Monoclinic SrLuFe4O7 from first principles

The starting structure is that of BaLuCo4O7 (Cc), with Co replaced by Fe, and Ba replaced by Sr. With the Lu_3 pseudopotential, Lu's bonds to O and F come out up to about 1% shorter than in all-electron runs with the same functional, and volumes up to 4% smaller.

Method
VASP relaxed the atoms and the lattice in PBE+U, with PBE PAW potentials (O, Fe_pv, Sr_sv, Lu_3), a 520 eV cutoff, Gaussian smearing of 0.05 eV, U = 5.3 eV on Fe d and 4×4×2 k-points along the computed cell's own vectors. r2SCAN was run once at that geometry, with no U, from the same starting spins. The spins are collinear and spin–orbit coupling is left out, so no moment has an orbital part. An atom's moment is the part within a sphere round it, so the atoms' moments needn't add up to the cell's. In a test, such moments on V to Ni lay typically 0.2 to 0.4 μB from measured ordered moments. In a test, a search of spin orders like the one below ended with antiparallel spins for three in four known antiferromagnets, and with parallel ones for seven in eight ferromagnets.

Computing times, on virtual CPUs of a shared Intel Xeon server
Method | k-points | Work | Runs | Total CPU time
PBE+U (VASP) | 4×4×2 | 1 cell of 26 atoms, relaxed | 11 | 64 h
r2SCAN (VASP) | 4×4×2 | 1 cell of 26 atoms, fixed geometry | 1 | 14 h
A total includes any relaxation, mostly from another method's geometry, and further runs for band edges, spin states, other properties or references, whose cells and meshes can differ.

The PBE+U formation energy is against the pure elements, each relaxed by the same method but with no U on Fe. It includes the fitted corrections of Wang et al. (2021) that the Materials Project uses: −0.687 eV for each O and −2.256 eV for each Fe. In a test on known compounds, such values lay typically 0.05 eV per atom from measured enthalpies, and over 0.18 in one case of ten. It doesn't show whether the crystal is stable against other compounds.

Structure
The crystal is monoclinic (Cc). Its 26-atom cell in extended XYZ format, in Å:
26
Lattice="3.1165 -5.4762 0.0006 3.1165 5.4762 0.0006 -0.0691 0 10.4353" pbc="T T T"
O 1.78 2.97 8.242
O 1.814 -2.97 3.025
O 1.914 2.675 2.265
O 1.879 -2.675 7.482
O 3.028 0.268 8.163
O 3.062 -0.268 2.945
O 3.07 -5.363 7.753
O 3.105 5.363 2.535
O 1.167 -1.538 10.412
O 1.202 1.538 5.194
O 3.413 3.673 5.088
O 3.379 -3.673 10.305
O 4.286 0.54 5.391
O 4.321 -0.54 0.173
Fe 6.093 -0.098 9.797
Fe 6.128 0.098 4.58
Fe 4.547 0.95 7.222
Fe 4.581 -0.95 2.004
Fe 1.551 -1.288 1.959
Fe 1.516 1.288 7.177
Fe 3.146 3.672 7.033
Fe 3.181 -3.672 1.815
Sr 2.853 1.83 10.302
Sr 2.887 -1.83 5.084
Lu 3.057 1.793 3.945
Lu 3.022 -1.793 9.163

Spin moments in μB, in the same order of atoms:
PBE+U: −0.01 −0.01 0.16 0.16 0.11 0.11 0.11 0.11 −0.05 −0.05 0.00 0.00 0.12 0.12 −3.67 −3.67 4.17 4.17 −3.65 −3.65 3.66 3.66 0.00 0.00 0.02 0.02
r2SCAN: 0.00 0.00 0.22 0.22 0.10 0.10 0.10 0.10 −0.11 −0.11 0.02 0.02 0.11 0.11 −3.50 −3.50 3.88 3.88 −3.44 −3.44 3.56 3.56 0.00 0.00 0.02 0.02

Results
Net spin moment of the 26-atom cell: PBE+U gives 2.00 μB, r2SCAN gives 2.00 μB
Formation energy: PBE+U gives −2.271 eV/atom
Volume: PBE+U gives 13.70 Å³ per atom

In PBE+U the state given has antiparallel spins that don't cancel, and a gap at the computed k-points. Its spins started with sizes of 5 μB on Fe. The crystal was first relaxed from a start with parallel spins, and one other pattern of signs was then tried at that geometry. That lay 49 meV per atom of Fe below the first state, so it was relaxed in its turn and is the one given. The first had parallel spins, with a net moment of 34.00 μB for this cell. An order that wasn't tried may lie lower. The relaxation kept the symmetry of the atoms and their starting spins. Any distortions of under 0.02 Å were then averaged out.